Relaxed structures: VNi3

Shear strain was applied to VNi3 between [100] and [001]. The strain is the decrease of the right angle between them, in hundredths of a radian. Only the atoms relaxed in the strained cells.

VNi3 (I4/mmm), relaxed in SG4 (VASP):
{"group": "I4/mmm", "cell": {"a": 3.485, "c": 7.119}, "sites": [["Ni", "2b", 0, 0, 0.5], ["Ni", "4d", 0, 0.5, 0.25], ["V", "2a", 0, 0, 0]]}

VNi3 (I4/mmm), relaxed in optB88-vdW (SIESTA):
{"group": "I4/mmm", "cell": {"a": 3.518, "c": 7.208}, "sites": [["Ni", "2b", 0, 0, 0.5], ["Ni", "4d", 0, 0.5, 0.25], ["V", "2a", 0, 0, 0]]}

VNi3 (I4/mmm), +1.12% shear strain between [100] and [001], relaxed in r2SCAN (our DFT code):
{"group": "C2/m", "cell": {"a": 7.903, "b": 3.49, "c": 3.49, "beta": 115.56}, "sites": [["Ni", "2d", 0, 0.5, 0.5], ["Ni", "4i", 0.25, 0, 0.7501], ["V", "2a", 0, 0, 0]]}

VNi3 (I4/mmm), +1.12% shear strain between [100] and [001], relaxed in PBEsol (our DFT code):
{"group": "C2/m", "cell": {"a": 7.88, "b": 3.481, "c": 3.481, "beta": 115.57}, "sites": [["Ni", "2d", 0, 0.5, 0.5], ["Ni", "4i", 0.25, 0, 0.7501], ["V", "2a", 0, 0, 0]]}

VNi3 (I4/mmm), +1.12% shear strain between [100] and [001], relaxed in r2SCAN+rVV10 (our DFT code):
{"group": "C2/m", "cell": {"a": 7.88, "b": 3.479, "c": 3.479, "beta": 115.56}, "sites": [["Ni", "2d", 0, 0.5, 0.5], ["Ni", "4i", 0.25, 0, 0.7501], ["V", "2a", 0, 0, 0]]}

VNi3 (I4/mmm), +1.12% shear strain between [100] and [001], relaxed in optB88-vdW (SIESTA):
{"group": "C2/m", "cell": {"a": 7.986, "b": 3.518, "c": 3.518, "beta": 115.49}, "sites": [["Ni", "2d", 0, 0.5, 0.5], ["Ni", "4i", 0.25, 0.5, 0.25], ["V", "2a", 0, 0, 0]]}

VNi3 (I4/mmm), +2.25% shear strain between [100] and [001], relaxed in r2SCAN (our DFT code):
{"group": "C2/m", "cell": {"a": 7.868, "b": 3.49, "c": 3.49, "beta": 115.04}, "sites": [["Ni", "2d", 0, 0.5, 0.5], ["Ni", "4i", 0.2499, 0, 0.7502], ["V", "2a", 0, 0, 0]]}

VNi3 (I4/mmm), +2.25% shear strain between [100] and [001], relaxed in PBEsol (our DFT code):
{"group": "C2/m", "cell": {"a": 7.844, "b": 3.481, "c": 3.481, "beta": 115.05}, "sites": [["Ni", "2d", 0, 0.5, 0.5], ["Ni", "4i", 0.2499, 0, 0.7502], ["V", "2a", 0, 0, 0]]}

VNi3 (I4/mmm), +2.25% shear strain between [100] and [001], relaxed in r2SCAN+rVV10 (our DFT code):
{"group": "C2/m", "cell": {"a": 7.845, "b": 3.479, "c": 3.48, "beta": 115.03}, "sites": [["Ni", "2d", 0, 0.5, 0.5], ["Ni", "4i", 0.2499, 0, 0.7502], ["V", "2a", 0, 0, 0]]}

VNi3 (I4/mmm), +2.25% shear strain between [100] and [001], relaxed in optB88-vdW (SIESTA):
{"group": "C2/m", "cell": {"a": 7.95, "b": 3.518, "c": 3.518, "beta": 114.97}, "sites": [["Ni", "2d", 0, 0.5, 0.5], ["Ni", "4i", 0.2499, 0.5, 0.2497], ["V", "2a", 0, 0, 0]]}

VNi3 (I4/mmm), +3.38% shear strain between [100] and [001], relaxed in r2SCAN (our DFT code):
{"group": "C2/m", "cell": {"a": 7.833, "b": 3.49, "c": 3.49, "beta": 114.51}, "sites": [["Ni", "2d", 0, 0.5, 0.5], ["Ni", "4i", 0.2499, 0, 0.7503], ["V", "2a", 0, 0, 0]]}

VNi3 (I4/mmm), +3.38% shear strain between [100] and [001], relaxed in PBEsol (our DFT code):
{"group": "C2/m", "cell": {"a": 7.809, "b": 3.481, "c": 3.481, "beta": 114.52}, "sites": [["Ni", "2d", 0, 0.5, 0.5], ["Ni", "4i", 0.2499, 0, 0.7502], ["V", "2a", 0, 0, 0]]}

VNi3 (I4/mmm), +3.38% shear strain between [100] and [001], relaxed in LDA (VASP):
{"group": "C2/m", "cell": {"a": 7.738, "b": 3.448, "c": 3.449, "beta": 114.52}, "sites": [["Ni", "2d", 0, 0.5, 0.5], ["Ni", "4i", 0.2499, 0, 0.7501], ["V", "2a", 0, 0, 0]]}

VNi3 (I4/mmm), +3.38% shear strain between [100] and [001], relaxed in SG4 (VASP):
{"group": "C2/m", "cell": {"a": 7.82, "b": 3.485, "c": 3.485, "beta": 114.51}, "sites": [["Ni", "2d", 0, 0.5, 0.5], ["Ni", "4i", 0.2499, 0, 0.7502], ["V", "2a", 0, 0, 0]]}

VNi3 (I4/mmm), +3.38% shear strain between [100] and [001], relaxed in r2SCAN+rVV10 (our DFT code):
{"group": "C2/m", "cell": {"a": 7.81, "b": 3.479, "c": 3.48, "beta": 114.51}, "sites": [["Ni", "2d", 0, 0.5, 0.5], ["Ni", "4i", 0.2499, 0, 0.7502], ["V", "2a", 0, 0, 0]]}

VNi3 (I4/mmm), +3.38% shear strain between [100] and [001], relaxed in HSE06 (our DFT code):
{"group": "C2/m", "cell": {"a": 7.82, "b": 3.476, "c": 3.477, "beta": 114.45}, "sites": [["Ni", "2d", 0, 0.5, 0.5], ["Ni", "4i", 0.2499, 0, 0.7509], ["V", "2a", 0, 0, 0]]}

VNi3 (I4/mmm), +3.38% shear strain between [100] and [001], relaxed in optB88-vdW (SIESTA):
{"group": "C2/m", "cell": {"a": 7.915, "b": 3.518, "c": 3.519, "beta": 114.44}, "sites": [["Ni", "2d", 0, 0.5, 0.5], ["Ni", "4i", 0.25, 0.5, 0.2496], ["V", "2a", 0, 0, 0]]}
